Relaxed structures: IrPtAl2

One point defect at a time was put into IrPtAl2: Al vacancy; Ir-on-Al antisite; Al-on-Pt antisite. The perfect cell has 32 atoms. Its lattice was held, and the atoms relaxed.

A neutral Al vacancy in IrPtAl2 (P4/mmm), 32-atom cell, relaxed in PBE (VASP):
{"group": "I4mm", "cell": {"a": 8.196, "c": 13.61}, "sites": [["Al", "2a", 0, 0, 0.132], ["Al", "2a", 0, 0, 0.6305], ["Al", "2a", 0, 0, 0.8702], ["Al", "4b", 0, 0.5, 0.1325], ["Al", "4b", 0, 0.5, 0.3678], ["Al", "8c", 0.2385, 0.2385, 0.3684], ["Al", "8c", 0.2485, 0.2485, 0.6313], ["Ir", "8d", 0, 0.2486, 0.7533], ["Ir", "8d", 0, 0.2507, 0.2459], ["Pt", "8d", 0, 0.2493, 0.9969], ["Pt", "8d", 0, 0.2521, 0.5034]]}

A neutral Ir-on-Al antisite in IrPtAl2 (P4/mmm), 32-atom cell, relaxed in PBE (VASP):
{"group": "I4mm", "cell": {"a": 8.196, "c": 13.61}, "sites": [["Al", "2a", 0, 0, 0.1209], ["Al", "2a", 0, 0, 0.6368], ["Al", "2a", 0, 0, 0.8689], ["Al", "4b", 0, 0.5, 0.1308], ["Al", "4b", 0, 0.5, 0.3672], ["Al", "8c", 0.2357, 0.2357, 0.3693], ["Al", "8c", 0.25, 0.25, 0.1307], ["Ir", "2a", 0, 0, 0.3766], ["Ir", "8d", 0, 0.2476, 0.2409], ["Ir", "8d", 0, 0.2507, 0.7536], ["Pt", "8d", 0, 0.2511, 0.9926], ["Pt", "8d", 0, 0.2514, 0.5131]]}

A neutral Al-on-Pt antisite in IrPtAl2 (P4/mmm), 32-atom cell, relaxed in PBE (VASP):
{"group": "I4/mmm", "cell": {"a": 8.196, "c": 13.61}, "sites": [["Al", "2a", 0, 0, 0], ["Al", "16n", 0, 0.2469, 0.3703], ["Al", "16n", 0, 0.2553, 0.1327], ["Ir", "4d", 0, 0.5, 0.25], ["Ir", "4e", 0, 0, 0.2438], ["Ir", "8f", 0.25, 0.25, 0.25], ["Pt", "2b", 0, 0, 0.5], ["Pt", "4c", 0, 0.5, 0], ["Pt", "8h", 0.2393, 0.2393, 0]]}
